Computed properties of Bi5AsSe4Te5 (P3m1)

This crystal was derived from Bi5SbSe4Te5 (P3m1; itself made from Bi2Te3 by substitution) by replacing Sb by As.

How was it computed?
The geometry is from r2SCAN+D3(BJ) (VASP, 450 eV cutoff) under symmetry constraints. Single-point runs followed with the hybrid HSE06@PBE (GPAW). Values from PBE+D3(BJ) (VASP) follow a separate relaxation.

Computing times, on virtual CPUs of a shared server
Method | k-points | One run
r2SCAN+D3(BJ) (VASP) | 7×7×1 | not given
r2SCAN+D3(BJ) (GPAW) | 7×7×1 | 5.2 min on 8 CPUs
PBE+D3(BJ) (VASP) | 7×7×1 | not given
r2SCAN (VASP) | 7×7×1 | not given
HSE06@PBE (GPAW) | 4×4×1 | 2.5 min on 6 CPUs
One run is the wall time to compute the 15-atom cell from scratch, at fixed geometry with those k-points, plus any analysis of its bands, orbitals and charges, which differs between methods.

Spin-orbit coupling is left out of the properties listed below, though the crystal holds Bi and Te.

What does the calculation predict?
Property | Method and value
Band gap (eV) | r2SCAN+D3(BJ) gives 0.27, HSE06@PBE gives 0.40, PBE+D3(BJ) gives 0.15
Formation energy (eV/atom) | r2SCAN+D3(BJ) gives −0.265, PBE+D3(BJ) gives −0.244
Volume per atom (Å³) | r2SCAN+D3(BJ) gives 30.98, PBE+D3(BJ) gives 29.93

The r2SCAN+D3(BJ) gap is so narrow that the bands may be crossed or inverted. The tight-binding model GFN1-xTB disagrees on the volume per atom, giving 27.29 Å³.

What is known of its stability?
At 0 K, the machine-learned potential SevenNet-0+D3(BJ) finds it unstable, with imaginary vibration at the zone centre (down to 41i cm⁻¹).

Where are the atoms?
The crystal is trigonal (P3m1). Its primitive cell in extended XYZ format, in Å:
15
Lattice="4.2248 0 0 -2.1124 3.6588 0 0 0 30.0625" pbc="T T T"
Se 2.112 1.22 10.018
Se 2.112 1.22 16.106
Se 0 2.439 13.425
Se 0 2.439 26.517
As 0 2.439 8.444
Te 0 0 23.635
Te 0 0 0.068
Te 0 0 6.94
Te 2.112 1.22 3.993
Te 0 2.439 19.717
Bi 0 0 17.607
Bi 0 0 11.905
Bi 2.112 1.22 28.024
Bi 2.112 1.22 21.842
Bi 0 2.439 2.195